Relaxed structures: FeAl

In FeAl, one Fe atom in 16 was replaced by Hf or Ta. All runs used one cell of 32 atoms, in which the atoms and the lattice relaxed.

Hf substituting for Fe in FeAl (Pm-3m), 1 in 16, spin-polarized, relaxed in PBEsol:
{"group": "Fm-3m", "cell": {"a": 11.512}, "sites": [["Al", "32f", 0.1239, 0.1239, 0.3761], ["Al", "32f", 0.134, 0.134, 0.134], ["Fe", "4b", 0, 0, 0.5], ["Fe", "8c", 0.25, 0.25, 0.25], ["Fe", "24d", 0, 0.25, 0.25], ["Fe", "24e", 0, 0, 0.244], ["Hf", "4a", 0, 0, 0]]}

Hf substituting for Fe in FeAl (Pm-3m), 1 in 16, spin-polarized, relaxed in r2SCAN (doubtful):
{"group": "Fm-3m", "cell": {"a": 11.85}, "sites": [["Al", "32f", 0.1289, 0.1289, 0.3711], ["Al", "32f", 0.1347, 0.1347, 0.1347], ["Fe", "4b", 0, 0, 0.5], ["Fe", "8c", 0.25, 0.25, 0.25], ["Fe", "24d", 0, 0.25, 0.25], ["Fe", "24e", 0, 0, 0.2486], ["Hf", "4a", 0, 0, 0]]}

Ta substituting for Fe in FeAl (Pm-3m), 1 in 16, spin-polarized, relaxed in PBEsol:
{"group": "Fm-3m", "cell": {"a": 11.478}, "sites": [["Al", "32f", 0.1235, 0.1235, 0.3765], ["Al", "32f", 0.133, 0.133, 0.133], ["Fe", "4b", 0, 0, 0.5], ["Fe", "8c", 0.25, 0.25, 0.25], ["Fe", "24d", 0, 0.25, 0.25], ["Fe", "24e", 0, 0, 0.2408], ["Ta", "4a", 0, 0, 0]]}

Ta substituting for Fe in FeAl (Pm-3m), 1 in 16, spin-polarized, relaxed in r2SCAN (doubtful):
{"group": "Fm-3m", "cell": {"a": 11.796}, "sites": [["Al", "32f", 0.1284, 0.1284, 0.3716], ["Al", "32f", 0.1336, 0.1336, 0.1336], ["Fe", "4b", 0, 0, 0.5], ["Fe", "8c", 0.25, 0.25, 0.25], ["Fe", "24d", 0, 0.25, 0.25], ["Fe", "24e", 0, 0, 0.246], ["Ta", "4a", 0, 0, 0]]}
